Computed properties of RuNiMgGa (F-43m)

This crystal was modelled from RuNiZnGa (F-43m) by replacing Zn by Mg.

Our DFT code relaxed the cell in r2SCAN, with our DFT code's soft PAW datasets, plane waves to 500 eV, Gaussian smearing of 0.1 eV. A copy was also relaxed with the hybrid HSE06 (our DFT code).

Computing times, on virtual CPUs of a shared AMD EPYC server
Method | k-points | One run
r2SCAN (our DFT code) | 10×10×10 | 20 s on 1 CPU
LAK (VASP) | 10×10×10 | not given
HSE06 (our DFT code) | 8×8×8 | 45 s on 2 CPUs
HISS (our DFT code) | 8×8×8 | 43 s on 2 CPUs
PBEsol+DMFT (w2dynamics) | 18×18×18 | not given
One run is the wall time to compute the 4-atom cell from scratch, at fixed geometry with those k-points, plus any analysis of its bands, orbitals and charges, which differs between methods. DMFT's k-points and times are for primitive cells, which can have fewer atoms, and one run covers its bands and all the iterations of its loop.

The properties listed below are for a state with no moment on Ni. The plasma energy is the unscreened one, from the bands' slopes on the Fermi surface, which was sampled on a fine grid of its own, and not on the k-mesh. It is not the plasmon's energy, which is shifted by transitions between bands. Among metals that have been measured, Drude fits to optical data mostly come within 10% of such values for simple and noble metals. They are up to about 40% lower for transition metals and their compounds, and lower still for strongly correlated ones. The resistivity is only the part that phonons cause in a perfect, ordered crystal, by the Boltzmann equation with harmonic phonons and no thermal expansion. In tests, half of 74 compounds measured 1.1 to 2 times r2SCAN's value, or 1.2 to 2.1 times PBEsol's, in part from their defects. A quarter measured more, carbides often several times as much, and a few about a third less than was computed. HSE06 tends to make a metal's bands too wide and its moments too large, so a GGA is often nearer to measurement.

The crystal is cubic (F-43m). Its primitive cell in POSCAR format:
RuNiMgGa
1.0
0 2.9797 2.9797
2.9797 0 2.9797
2.9797 2.9797 0
Ni Mg Ga Ru
1 1 1 1
Direct
0 0 0
0.75 0.75 0.75
0.25 0.25 0.25
0.5 0.5 0.5

Method | Formation energy (eV/atom) | Volume per atom (Å³) | Resistivity from phonons at 300 K (mean over directions), in μΩ cm | Drude plasma energy (mean over directions), in eV
r2SCAN | −0.262 | 13.23 | 5.37 | 5.35
HSE06 | −0.349 | 13.21 | n/a | n/a

It has no band gap in r2SCAN, and the states at the Fermi level are mainly Ru d and Ni d. It has none in HSE06 or HISS either. Dynamical mean-field theory (PBEsol+DMFT in w2dynamics; U = 8.5 eV and J = 0.93 eV on Ni d; U = 4.7 eV and J = 0.62 eV on Ru d) describes the paramagnet at 600 K. Such results depend on U and J. The paramagnet is a Fermi liquid. It has a mass enhancement of 1.3 and no large unscreened d moment.

At 0 K, r2SCAN finds no imaginary vibration in a supercell of 256 atoms.